Relaxed structures: Ti5Se4

Biaxial strain was applied to Ti5Se4 in the (001) plane. Positive strain is tensile. The atoms and the rest of the lattice relaxed, so that the only stress is the imposed one.

Ti5Se4 (I4/m), -1.5% biaxial strain in the (001) plane, relaxed in r2SCAN:
{"group": "I4/m", "cell": {"a": 9.535, "c": 3.528}, "sites": [["Se", "8h", 0.0566, 0.7265, 0], ["Ti", "2a", 0, 0, 0], ["Ti", "8h", 0.1289, 0.1928, 0.5]]}

Ti5Se4 (I4/m), -1.5% biaxial strain in the (001) plane, relaxed in PBE:
{"group": "I4/m", "cell": {"a": 9.583, "c": 3.521}, "sites": [["Se", "8h", 0.0559, 0.7257, 0], ["Ti", "2a", 0, 0, 0], ["Ti", "8h", 0.1292, 0.1926, 0.5]]}

Ti5Se4 (I4/m), -0.75% biaxial strain in the (001) plane, relaxed in r2SCAN:
{"group": "I4/m", "cell": {"a": 9.607, "c": 3.512}, "sites": [["Se", "8h", 0.0574, 0.7276, 0], ["Ti", "2a", 0, 0, 0], ["Ti", "8h", 0.1284, 0.1932, 0.5]]}

Ti5Se4 (I4/m), -0.75% biaxial strain in the (001) plane, relaxed in PBE:
{"group": "I4/m", "cell": {"a": 9.656, "c": 3.504}, "sites": [["Se", "8h", 0.0566, 0.7267, 0], ["Ti", "2a", 0, 0, 0], ["Ti", "8h", 0.1288, 0.193, 0.5]]}

Ti5Se4 (I4/m), +0.75% biaxial strain in the (001) plane, relaxed in r2SCAN:
{"group": "I4/m", "cell": {"a": 9.752, "c": 3.481}, "sites": [["Se", "8h", 0.0587, 0.7298, 0], ["Ti", "2a", 0, 0, 0], ["Ti", "8h", 0.1276, 0.194, 0.5]]}

Ti5Se4 (I4/m), +0.75% biaxial strain in the (001) plane, relaxed in PBE:
{"group": "I4/m", "cell": {"a": 9.802, "c": 3.471}, "sites": [["Se", "8h", 0.0579, 0.7288, 0], ["Ti", "2a", 0, 0, 0], ["Ti", "8h", 0.1279, 0.1938, 0.5]]}

Ti5Se4 (I4/m), +1.5% biaxial strain in the (001) plane, relaxed in r2SCAN:
{"group": "I4/m", "cell": {"a": 9.825, "c": 3.466}, "sites": [["Se", "8h", 0.0593, 0.7309, 0], ["Ti", "2a", 0, 0, 0], ["Ti", "8h", 0.1272, 0.1944, 0.5]]}

Ti5Se4 (I4/m), +1.5% biaxial strain in the (001) plane, relaxed in PBE:
{"group": "I4/m", "cell": {"a": 9.875, "c": 3.454}, "sites": [["Se", "8h", 0.0585, 0.7299, 0], ["Ti", "2a", 0, 0, 0], ["Ti", "8h", 0.1275, 0.1942, 0.5]]}

Ti5Se4 (I4/m), +1.5% biaxial strain in the (001) plane, other dimensions held, relaxed in r2SCAN:
{"group": "I4/m", "cell": {"a": 9.825, "c": 3.497}, "sites": [["Se", "8h", 0.0598, 0.7314, 0], ["Ti", "2a", 0, 0, 0], ["Ti", "8h", 0.1267, 0.194, 0.5]]}

Ti5Se4 (I4/m), +1.5% biaxial strain in the (001) plane, other dimensions held, relaxed in PBE:
{"group": "I4/m", "cell": {"a": 9.875, "c": 3.487}, "sites": [["Se", "8h", 0.0589, 0.7306, 0], ["Ti", "2a", 0, 0, 0], ["Ti", "8h", 0.1271, 0.1938, 0.5]]}
